Relaxed structures: AgGa6Sn

The Ag and Sn atoms of AgGa6Sn were arranged in different patterns on the sites that they share. All patterns used one cell of 24 atoms with 6 of these sites, and the atoms and the lattice relaxed.

AgGa6Sn (Cmmm), P4/mmm order, relaxed in PBEsol (GPAW):
{"group": "Cmmm", "cell": {"a": 6.068, "b": 6.091, "c": 8.098}, "sites": [["Ag", "2a", 0, 0, 0], ["Ga", "2b", 0, 0.5, 0], ["Ga", "2c", 0, 0.5, 0.5], ["Ga", "8m", 0.25, 0.25, 0.232], ["Sn", "2d", 0, 0, 0.5]]}
